Computed properties of BaSrMgAs2 (Cmc21)

The starting structure is a calculated one, made by putting other elements into a structure from the Materials Project or the Crystallography Open Database and relaxing it with the learned potential PET-OMat.

How was it computed?
The geometry is from HSE06 (our DFT code, 420 eV cutoff) under symmetry constraints. Single-point runs followed with r2SCAN+SOC (our DFT code). Values from r2SCAN (our DFT code) follow a separate relaxation.

Computing times, on virtual CPUs of a shared AMD EPYC server
Method | k-points | One run
HSE06 (our DFT code) | 5×3×5 | 82 s on 4 CPUs
HSE06 (VASP) | 4×2×4 | not given
r2SCAN (our DFT code) | 5×3×5 | 2 min on 1 CPU
MS1 (VASP) | 5×3×5 | not given
r2SCAN+SOC (our DFT code) | 5×3×5 | 82 s on 4 CPUs
HISS+SOC (our DFT code) | 4×2×4 | 4.5 min on 6 CPUs
G0W0@r2SCAN (VASP) | 4×3×4 | not given
One run is the wall time to compute the 10-atom cell from scratch, at fixed geometry with those k-points, plus any analysis of its bands, orbitals and charges, which differs between methods. Semilocal runs correct the energies, forces and stresses of HSE06 (VASP) and HISS+SOC (our DFT code) for a coarse k-mesh, and a single run's time leaves them out.

Where are the atoms?
data_BaSrMgAs2
_symmetry_space_group_name_H-M 'Cmc21'
_symmetry_Int_Tables_number 36
_cell_length_a 4.539
_cell_length_b 17.519
_cell_length_c 7.685
_cell_angle_alpha 90
_cell_angle_beta 90
_cell_angle_gamma 90
loop_
_atom_site_label
_atom_site_fract_x
_atom_site_fract_y
_atom_site_fract_z
Mg1 0 0.5916 0.3283
As1 0 0.1642 0.4117
As2 0 0.4432 0.471
Sr1 0 0.0324 0.6748
Ba1 0 0.2032 0.9983

What does the calculation predict?
Band gap (eV): HSE06 gives 1.57, r2SCAN gives 1.31, r2SCAN+SOC gives 1.26
Formation energy (eV/atom): HSE06 gives −1.232, r2SCAN gives −1.301
Volume per atom (Å³): HSE06 gives 30.55, r2SCAN gives 30.59
Harmonic-mean electron mass (m_e): r2SCAN gives 0.359, r2SCAN+SOC gives 0.360
Harmonic-mean hole mass (m_e): r2SCAN gives 0.49, r2SCAN+SOC gives 0.44

In HSE06 the gap is indirect; the conduction edge is mainly Ba d and Sr d. LDA in the program VASP disagrees on the harmonic-mean hole mass, giving 0.76 m_e.

What is known of its stability?
At 0 K, PBEsol in our DFT code finds no imaginary vibration at the zone centre.